Relaxed structures: SrAl4O7

In SrAl4O7, one Sr atom in 4 was replaced by K, Y or Ba. All runs used one cell of 48 atoms, in which the atoms and the lattice relaxed.

K substituting for Sr in SrAl4O7 (C2/c), 1 in 4, spin-polarized, relaxed in r2SCAN:
{"group": "C2", "cell": {"a": 14.7, "b": 9.142, "c": 11.052, "beta": 120.99}, "sites": [["Al", "4c", 0.1231, 0.4361, 0.6095], ["Al", "4c", 0.1244, 0.5651, 0.3598], ["Al", "4c", 0.127, 0.5643, 0.8657], ["Al", "4c", 0.1292, 0.4334, 0.1176], ["Al", "4c", 0.1663, 0.0876, 0.6481], ["Al", "4c", 0.1674, 0.9155, 0.8983], ["Al", "4c", 0.1696, 0.0846, 0.1489], ["Al", "4c", 0.1699, 0.9136, 0.4009], ["K", "2a", 0, 0.8055, 0], ["O", "2a", 0, 0.5032, 0], ["O", "2b", 0, 0.5195, 0.5], ["O", "4c", 0.0011, 0.4854, 0.2365], ["O", "4c", 0.1169, 0.9644, 0.7216], ["O", "4c", 0.1187, 0.035, 0.4743], ["O", "4c", 0.1219, 0.2589, 0.6614], ["O", "4c", 0.122, 0.9707, 0.2298], ["O", "4c", 0.1234, 0.0462, 0.9723], ["O", "4c", 0.1276, 0.7409, 0.4173], ["O", "4c", 0.1314, 0.2577, 0.1717], ["O", "4c", 0.133, 0.7414, 0.9151], ["O", "4c", 0.1877, 0.4428, 0.5082], ["O", "4c", 0.189, 0.5492, 0.7625], ["O", "4c", 0.1912, 0.4462, 0.0159], ["O", "4c", 0.1927, 0.5559, 0.2642], ["Sr", "2b", 0, 0.8111, 0.5], ["Sr", "4c", 0.0024, 0.1853, 0.2493]]}

K substituting for Sr in SrAl4O7 (C2/c), 1 in 4, spin-polarized, relaxed in PBEsol:
{"group": "C2", "cell": {"a": 14.662, "b": 9.148, "c": 11.058, "beta": 120.74}, "sites": [["Al", "4c", 0.1232, 0.436, 0.612], ["Al", "4c", 0.1238, 0.5647, 0.3624], ["Al", "4c", 0.1265, 0.5637, 0.8671], ["Al", "4c", 0.127, 0.4343, 0.1179], ["Al", "4c", 0.1663, 0.0874, 0.6476], ["Al", "4c", 0.1672, 0.9151, 0.8974], ["Al", "4c", 0.1684, 0.0854, 0.1475], ["Al", "4c", 0.169, 0.9137, 0.3996], ["K", "2a", 0, 0.8061, 0], ["O", "2a", 0, 0.5074, 0], ["O", "2b", 0, 0.5215, 0.5], ["O", "4c", 0.0006, 0.4821, 0.2411], ["O", "4c", 0.116, 0.963, 0.7201], ["O", "4c", 0.1174, 0.0363, 0.4727], ["O", "4c", 0.1201, 0.9701, 0.2279], ["O", "4c", 0.1211, 0.2582, 0.6629], ["O", "4c", 0.1228, 0.0477, 0.9706], ["O", "4c", 0.1262, 0.7415, 0.4184], ["O", "4c", 0.1291, 0.2577, 0.1719], ["O", "4c", 0.1316, 0.7415, 0.9155], ["O", "4c", 0.1884, 0.4425, 0.5107], ["O", "4c", 0.1899, 0.5498, 0.7642], ["O", "4c", 0.191, 0.4454, 0.0172], ["O", "4c", 0.1923, 0.5559, 0.266], ["Sr", "2b", 0, 0.814, 0.5], ["Sr", "4c", 0.002, 0.1835, 0.2491]]}

K substituting for Sr in SrAl4O7 (C2/c), 1 in 4, spin-polarized, relaxed in r2SCAN+D3(BJ):
{"group": "C2", "cell": {"a": 14.657, "b": 9.108, "c": 11.019, "beta": 121.05}, "sites": [["Al", "4c", 0.1232, 0.4364, 0.6095], ["Al", "4c", 0.1245, 0.5649, 0.3599], ["Al", "4c", 0.127, 0.564, 0.8658], ["Al", "4c", 0.1294, 0.4337, 0.1178], ["Al", "4c", 0.166, 0.0878, 0.6481], ["Al", "4c", 0.1671, 0.9152, 0.8983], ["Al", "4c", 0.1694, 0.0848, 0.1489], ["Al", "4c", 0.1696, 0.9133, 0.4008], ["K", "2a", 0, 0.8051, 0], ["O", "2a", 0, 0.5038, 0], ["O", "2b", 0, 0.5203, 0.5], ["O", "4c", 0.0011, 0.4846, 0.2364], ["O", "4c", 0.1167, 0.9634, 0.7212], ["O", "4c", 0.1186, 0.0359, 0.4738], ["O", "4c", 0.1216, 0.2593, 0.6622], ["O", "4c", 0.1217, 0.9695, 0.2291], ["O", "4c", 0.1231, 0.0472, 0.9718], ["O", "4c", 0.1275, 0.7405, 0.4183], ["O", "4c", 0.1316, 0.2581, 0.173], ["O", "4c", 0.1328, 0.741, 0.9164], ["O", "4c", 0.1877, 0.4415, 0.5079], ["O", "4c", 0.189, 0.5504, 0.7623], ["O", "4c", 0.1912, 0.4449, 0.0156], ["O", "4c", 0.1927, 0.5573, 0.2639], ["Sr", "2b", 0, 0.8104, 0.5], ["Sr", "4c", 0.0025, 0.1863, 0.2495]]}

Y substituting for Sr in SrAl4O7 (C2/c), 1 in 4, relaxed in r2SCAN:
{"group": "C2", "cell": {"a": 14.479, "b": 9.004, "c": 11.055, "beta": 120.39}, "sites": [["Al", "4c", 0.1177, 0.5613, 0.866], ["Al", "4c", 0.1201, 0.4434, 0.1154], ["Al", "4c", 0.1211, 0.4419, 0.6179], ["Al", "4c", 0.1225, 0.5579, 0.368], ["Al", "4c", 0.1666, 0.9113, 0.8957], ["Al", "4c", 0.1667, 0.9108, 0.3928], ["Al", "4c", 0.1675, 0.0862, 0.6443], ["Al", "4c", 0.1678, 0.0873, 0.1452], ["O", "2a", 0, 0.541, 0], ["O", "2b", 0, 0.5265, 0.5], ["O", "4c", 0.0013, 0.4719, 0.2503], ["O", "4c", 0.1101, 0.027, 0.9711], ["O", "4c", 0.1118, 0.7441, 0.9153], ["O", "4c", 0.1151, 0.951, 0.2119], ["O", "4c", 0.1175, 0.9622, 0.7217], ["O", "4c", 0.1175, 0.0374, 0.4683], ["O", "4c", 0.1204, 0.2588, 0.1597], ["O", "4c", 0.1235, 0.7401, 0.4147], ["O", "4c", 0.1248, 0.259, 0.6653], ["O", "4c", 0.1903, 0.5594, 0.7717], ["O", "4c", 0.1915, 0.5527, 0.2704], ["O", "4c", 0.1918, 0.4478, 0.0191], ["O", "4c", 0.1928, 0.4475, 0.5237], ["Sr", "2b", 0, 0.8106, 0.5], ["Sr", "4c", 0.0009, 0.19, 0.7488], ["Y", "2a", 0, 0.8236, 0]]}

Y substituting for Sr in SrAl4O7 (C2/c), 1 in 4, relaxed in PBEsol:
{"group": "C2", "cell": {"a": 14.43, "b": 9.017, "c": 11.025, "beta": 119.96}, "sites": [["Al", "4c", 0.1162, 0.561, 0.8695], ["Al", "4c", 0.119, 0.443, 0.1189], ["Al", "4c", 0.1198, 0.4425, 0.6212], ["Al", "4c", 0.1214, 0.5577, 0.3712], ["Al", "4c", 0.1665, 0.9109, 0.8944], ["Al", "4c", 0.1667, 0.9104, 0.3913], ["Al", "4c", 0.1674, 0.0867, 0.6429], ["Al", "4c", 0.1681, 0.0876, 0.144], ["O", "2a", 0, 0.5423, 0], ["O", "2b", 0, 0.5297, 0.5], ["O", "4c", 0.0015, 0.4689, 0.2504], ["O", "4c", 0.109, 0.0287, 0.9687], ["O", "4c", 0.1109, 0.7453, 0.9176], ["O", "4c", 0.1147, 0.9486, 0.2093], ["O", "4c", 0.1165, 0.9608, 0.7193], ["O", "4c", 0.1168, 0.0392, 0.4658], ["O", "4c", 0.1201, 0.2575, 0.1625], ["O", "4c", 0.1224, 0.7411, 0.4161], ["O", "4c", 0.124, 0.2584, 0.6672], ["O", "4c", 0.1898, 0.5604, 0.7746], ["O", "4c", 0.1914, 0.5534, 0.2731], ["O", "4c", 0.1916, 0.4469, 0.0219], ["O", "4c", 0.1928, 0.4473, 0.5267], ["Sr", "2b", 0, 0.8134, 0.5], ["Sr", "4c", 0.0011, 0.1874, 0.7489], ["Y", "2a", 0, 0.8273, 0]]}

Y substituting for Sr in SrAl4O7 (C2/c), 1 in 4, relaxed in r2SCAN+D3(BJ):
{"group": "C2", "cell": {"a": 14.444, "b": 8.976, "c": 11.024, "beta": 120.45}, "sites": [["Al", "4c", 0.1179, 0.5612, 0.866], ["Al", "4c", 0.1201, 0.4436, 0.1154], ["Al", "4c", 0.1212, 0.4421, 0.618], ["Al", "4c", 0.1225, 0.5578, 0.3682], ["Al", "4c", 0.1665, 0.9111, 0.8957], ["Al", "4c", 0.1666, 0.9106, 0.3928], ["Al", "4c", 0.1674, 0.0865, 0.6443], ["Al", "4c", 0.1676, 0.0874, 0.145], ["O", "2a", 0, 0.5419, 0], ["O", "2b", 0, 0.5269, 0.5], ["O", "4c", 0.0013, 0.4714, 0.2502], ["O", "4c", 0.1098, 0.0275, 0.9705], ["O", "4c", 0.112, 0.7439, 0.916], ["O", "4c", 0.1151, 0.9501, 0.2116], ["O", "4c", 0.1174, 0.9616, 0.7212], ["O", "4c", 0.1174, 0.0382, 0.4678], ["O", "4c", 0.1202, 0.259, 0.1601], ["O", "4c", 0.1235, 0.7399, 0.4156], ["O", "4c", 0.1251, 0.2593, 0.6665], ["O", "4c", 0.1903, 0.5605, 0.7715], ["O", "4c", 0.1914, 0.5537, 0.2703], ["O", "4c", 0.1917, 0.447, 0.019], ["O", "4c", 0.1927, 0.4464, 0.5234], ["Sr", "2b", 0, 0.8105, 0.5], ["Sr", "4c", 0.0011, 0.1901, 0.7491], ["Y", "2a", 0, 0.8228, 0]]}

Ba substituting for Sr in SrAl4O7 (C2/c), 1 in 4, relaxed in r2SCAN:
{"group": "C2", "cell": {"a": 14.705, "b": 9.086, "c": 11.137, "beta": 121.02}, "sites": [["Al", "4c", 0.1213, 0.5614, 0.3615], ["Al", "4c", 0.1213, 0.4388, 0.6105], ["Al", "4c", 0.1229, 0.4372, 0.1135], ["Al", "4c", 0.1231, 0.5587, 0.8613], ["Al", "4c", 0.169, 0.0876, 0.6474], ["Al", "4c", 0.1698, 0.9145, 0.3992], ["Al", "4c", 0.1701, 0.9148, 0.8964], ["Al", "4c", 0.1703, 0.0872, 0.1484], ["Ba", "2a", 0, 0.8041, 0], ["O", "2a", 0, 0.5136, 0], ["O", "2b", 0, 0.5243, 0.5], ["O", "4c", 0.0002, 0.4775, 0.7504], ["O", "4c", 0.1191, 0.9649, 0.7216], ["O", "4c", 0.1196, 0.0368, 0.4733], ["O", "4c", 0.1208, 0.9688, 0.2263], ["O", "4c", 0.1219, 0.038, 0.9732], ["O", "4c", 0.1244, 0.2591, 0.6625], ["O", "4c", 0.1249, 0.7419, 0.4125], ["O", "4c", 0.128, 0.2586, 0.1674], ["O", "4c", 0.131, 0.7398, 0.9111], ["O", "4c", 0.1893, 0.4451, 0.5135], ["O", "4c", 0.1897, 0.446, 0.0158], ["O", "4c", 0.1898, 0.5558, 0.2646], ["O", "4c", 0.1901, 0.5511, 0.764], ["Sr", "2b", 0, 0.811, 0.5], ["Sr", "4c", 0.0009, 0.19, 0.2506]]}

Ba substituting for Sr in SrAl4O7 (C2/c), 1 in 4, relaxed in PBEsol:
{"group": "C2", "cell": {"a": 14.65, "b": 9.087, "c": 11.131, "beta": 120.69}, "sites": [["Al", "4c", 0.1204, 0.5607, 0.3637], ["Al", "4c", 0.1205, 0.4393, 0.6127], ["Al", "4c", 0.1218, 0.4382, 0.1157], ["Al", "4c", 0.1223, 0.558, 0.8636], ["Al", "4c", 0.1684, 0.0878, 0.6462], ["Al", "4c", 0.1692, 0.9142, 0.398], ["Al", "4c", 0.1696, 0.9144, 0.8952], ["Al", "4c", 0.1696, 0.0876, 0.1471], ["Ba", "2a", 0, 0.8072, 0], ["O", "2a", 0, 0.5185, 0], ["O", "2b", 0, 0.5278, 0.5], ["O", "4c", 0.0002, 0.4736, 0.7504], ["O", "4c", 0.1179, 0.9634, 0.7198], ["O", "4c", 0.1183, 0.0381, 0.4714], ["O", "4c", 0.1196, 0.9675, 0.2244], ["O", "4c", 0.1207, 0.0393, 0.9713], ["O", "4c", 0.1228, 0.2586, 0.6634], ["O", "4c", 0.1234, 0.7423, 0.4135], ["O", "4c", 0.126, 0.2583, 0.1678], ["O", "4c", 0.1294, 0.74, 0.9121], ["O", "4c", 0.1895, 0.4446, 0.5156], ["O", "4c", 0.1898, 0.4454, 0.0179], ["O", "4c", 0.19, 0.5562, 0.2669], ["O", "4c", 0.1904, 0.5516, 0.7662], ["Sr", "2b", 0, 0.8132, 0.5], ["Sr", "4c", 0.0008, 0.1875, 0.2506]]}

Ba substituting for Sr in SrAl4O7 (C2/c), 1 in 4, relaxed in r2SCAN+D3(BJ):
{"group": "C2", "cell": {"a": 14.663, "b": 9.057, "c": 11.106, "beta": 121.06}, "sites": [["Al", "4c", 0.1213, 0.4391, 0.6106], ["Al", "4c", 0.1213, 0.5611, 0.3616], ["Al", "4c", 0.123, 0.4374, 0.1138], ["Al", "4c", 0.1231, 0.5584, 0.8615], ["Al", "4c", 0.1688, 0.0879, 0.6474], ["Al", "4c", 0.1696, 0.9143, 0.3992], ["Al", "4c", 0.1699, 0.9146, 0.8963], ["Al", "4c", 0.1701, 0.0874, 0.1484], ["Ba", "2a", 0, 0.804, 0], ["O", "2a", 0, 0.5141, 0], ["O", "2b", 0, 0.5251, 0.5], ["O", "4c", 0.0002, 0.4767, 0.7504], ["O", "4c", 0.1189, 0.9642, 0.7212], ["O", "4c", 0.1194, 0.0376, 0.4729], ["O", "4c", 0.1206, 0.9681, 0.2259], ["O", "4c", 0.1216, 0.0388, 0.9728], ["O", "4c", 0.1242, 0.2594, 0.6632], ["O", "4c", 0.1248, 0.7417, 0.4133], ["O", "4c", 0.1281, 0.2589, 0.1685], ["O", "4c", 0.131, 0.7394, 0.912], ["O", "4c", 0.1893, 0.4441, 0.5133], ["O", "4c", 0.1897, 0.4449, 0.0157], ["O", "4c", 0.1898, 0.5569, 0.2645], ["O", "4c", 0.1901, 0.5521, 0.7638], ["Sr", "2b", 0, 0.8106, 0.5], ["Sr", "4c", 0.0009, 0.1903, 0.2507]]}
